Computed properties of YSi2TaO8 (I-4m2)

The starting structure is that of HfSiO4 (I4_1/amd), with Hf replaced by equal parts of Y and Ta in one ordered arrangement.

We optimised the atoms and lattice with plane-wave PBE in VASP, keeping the symmetry. We then ran the hybrid HSE06@PBE (GPAW) on the result. For comparison we relaxed it with the machine-learned potential MACE-MPA-0.

Computing times, on virtual CPUs of a shared server
Method | k-points | One run
PBE (VASP) | 6×6×6 | not given
MS2 (VASP) | 6×6×6 | not given
HSE06@PBE (GPAW) | 3×3×3 | 1.8 min on 4 CPUs
MACE-MPA-0 | n/a | under 1 s on 1 CPU
One run is the wall time to compute the 12-atom cell from scratch, at fixed geometry with those k-points, plus any analysis of its bands, orbitals and charges, which differs between methods.

In PBE, the valence edge lies off the points of symmetry and was only roughly located, which at times puts the hole mass 10% or more off.

data_YSi2TaO8
_symmetry_space_group_name_H-M 'I-4m2'
_symmetry_Int_Tables_number 119
_cell_length_a 6.727
_cell_length_b 6.727
_cell_length_c 5.987
_cell_angle_alpha 90
_cell_angle_beta 90
_cell_angle_gamma 90
loop_
_atom_site_label
_atom_site_fract_x
_atom_site_fract_y
_atom_site_fract_z
O1 0.1944 0 0.331
O2 0 0.3264 0.0585
Si1 0 0.5 0.25
Si2 0 0 0.5
Y1 0 0 0
Ta1 0.5 0 0.25

Y has 8 O at 2.22 to 2.37 Å; Ta has 8 O at 2.11 to 2.19 Å; Si has 4 O at 1.64 to 1.65 Å.

Property | Method and value
Band gap (eV) | PBE gives 3.34, HSE06@PBE gives 5.32
Formation energy (eV/atom) | PBE gives −2.961, MACE-MPA-0 gives −3.105
Volume per atom (Å³) | PBE gives 11.29, MACE-MPA-0 gives 11.42
Bulk modulus (GPa) | MACE-MPA-0 gives 194
Harmonic-mean electron mass (m_e) | PBE gives 2.041
Harmonic-mean hole mass (m_e) | PBE gives 2.53

In PBE the gap is indirect; the valence edge is mainly O p; the conduction edge is mainly Ta d.

At 0 K, MACE-MPA-0 finds no imaginary vibration at the zone centre.